Relaxed structures: AlGa3P4

The amount of Hg in AlGa3P4 was varied, by putting it in place of one Ga atom in cells of 32 and 16 atoms. In each cell the atoms and the lattice relaxed.

Hg substituting for Ga in AlGa3P4 (P-43m), 8.33% Hg, relaxed in PBE (VASP):
{"group": "I-42m", "cell": {"a": 11.054, "c": 11.058}, "sites": [["Al", "8i", 0.2487, 0.2487, 0.5012], ["Ga", "2b", 0, 0, 0.5], ["Ga", "4c", 0, 0.5, 0], ["Ga", "16j", 0.0013, 0.2514, 0.2515], ["Hg", "2a", 0, 0, 0], ["P", "8i", 0.124, 0.124, 0.6253], ["P", "8i", 0.132, 0.132, 0.1318], ["P", "16j", 0.1237, 0.374, 0.8765]]}

Hg substituting for Ga in AlGa3P4 (P-43m), 16.7% Hg, relaxed in PBE (VASP):
{"group": "I-4m2", "cell": {"a": 7.847, "c": 11.13}, "sites": [["Al", "4f", 0, 0.5, 0.5002], ["Ga", "2b", 0, 0, 0.5], ["Ga", "8h", 0.2494, 0.2506, 0.25], ["Hg", "2a", 0, 0, 0], ["P", "8i", 0, 0.2502, 0.625], ["P", "8i", 0, 0.2609, 0.1299]]}
